Relaxed structures: MoFe

A uniaxial stress strained MoFe along [100]. Positive strain is tensile. The atoms and the rest of the lattice relaxed, so that the only stress is the imposed one.

MoFe (Cmme), -1% uniaxial strain along [100], spin-polarized, relaxed in PBEsol (VASP):
{"group": "Cmme", "cell": {"a": 3.072, "b": 4.184, "c": 8.24}, "sites": [["Fe", "4g", 0, 0.25, 0.1124], ["Mo", "4g", 0, 0.25, 0.6387]]}

MoFe (Cmme), +1% uniaxial strain along [100], spin-polarized, relaxed in PBEsol (VASP):
{"group": "Cmme", "cell": {"a": 3.134, "b": 4.155, "c": 8.173}, "sites": [["Fe", "4g", 0, 0.25, 0.1118], ["Mo", "4g", 0, 0.25, 0.6394]]}

MoFe (Cmme), +2% uniaxial strain along [100], spin-polarized, relaxed in PBEsol (VASP):
{"group": "Cmme", "cell": {"a": 3.165, "b": 4.142, "c": 8.138}, "sites": [["Fe", "4g", 0, 0.25, 0.1115], ["Mo", "4g", 0, 0.25, 0.6398]]}

MoFe (Cmme), +2% uniaxial strain along [100], other dimensions held, spin-polarized, relaxed in PBEsol (VASP):
{"group": "Cmme", "cell": {"a": 3.165, "b": 4.169, "c": 8.206}, "sites": [["Fe", "4g", 0, 0.25, 0.1121], ["Mo", "4g", 0, 0.25, 0.6392]]}
